Rb2NbBr4I2 (I4/mmm)

The starting structure is a calculated one, made by putting other elements into a structure from the Materials Project or the Crystallography Open Database and relaxing it with the learned potential PET-OMat.

Method
VASP relaxed the cell in r2SCAN, with PBE PAW potentials (Br, Rb_sv, Nb_sv, I), a 450 eV cutoff, Gaussian smearing of 0.1 eV. A copy was also relaxed with PBEsol (VASP) and the machine-learned potential PET-OMat-S.

Computing times, on virtual CPUs of a shared Intel Xeon server
Method | k-points | One run
r2SCAN (VASP) | 5×5×5 | not given
r2SCAN (GPAW) | 5×5×5 | 4 min on 6 CPUs
PBEsol (VASP) | 5×5×5 | not given
MS2 (VASP) | 5×5×5 | not given
PET-OMat-S | n/a | under 1 s on 1 CPU
PBEsol+DMFT (w2dynamics) | 6×6×6 | not given
One run is the wall time to compute the 9-atom cell from scratch, at fixed geometry with those k-points, plus any analysis of its bands, orbitals and charges, which differs between methods. DMFT's k-points and times are for primitive cells, which can have fewer atoms, and one run covers its bands and all the iterations of its loop.

The formation energy's elemental references include the Br2 molecule and the I2 molecule. The density of states is a broadened average over interpolated bands, and can be 20% or more from the value at the Fermi level itself.

Properties
Property | Method and value
Formation energy (eV/atom) | r2SCAN gives −1.494, PBEsol gives −1.333, PET-OMat-S gives −1.319
Volume per atom (Å³) | r2SCAN gives 36.47, PBEsol gives 34.47, PET-OMat-S gives 39.14
Density of states at E_F (states/eV per atom) | r2SCAN gives 1.05, PBEsol gives 0.97

It has no band gap in r2SCAN, and the states at the Fermi level are mainly Nb d. The hybrid HSE06 in the program VASP has no result, as it failed a test of convergence. Dynamical mean-field theory (PBEsol+DMFT in w2dynamics; U = 3.1 eV and J = 0.48 eV on Nb d; a static U of 3 eV on Br p and 3 eV on I p) describes the paramagnet at 600 K. Such results depend on U and J, and some true Mott insulators stay metals. The paramagnet is a bad metal, in which d electrons of Nb scatter too strongly to form quasiparticles, so it has no mass enhancement. It has unscreened d moments of up to 1.0 μB.

Stability
At 0 K, PET-OMat-S finds a vibration that is very soft or unstable.

Structure
The crystal is tetragonal (I4/mmm). Its primitive cell in JSON:
{"lattice_angstrom": [[0.0, 5.4197, 5.5877], [5.4197, 0.0, 5.5877], [5.4197, 5.4197, 0.0]], "species": ["Br", "Br", "Br", "Br", "Rb", "Rb", "Nb", "I", "I"], "fractional": [[0.7629, 0.2371, 0.2371], [0.2371, 0.7629, 0.7629], [0.2371, 0.7629, 0.2371], [0.7629, 0.2371, 0.7629], [0.25, 0.25, 0.25], [0.75, 0.75, 0.75], [0.0, 0.0, 0.0], [0.2518, 0.2518, 0.7482], [0.7482, 0.7482, 0.2518]]}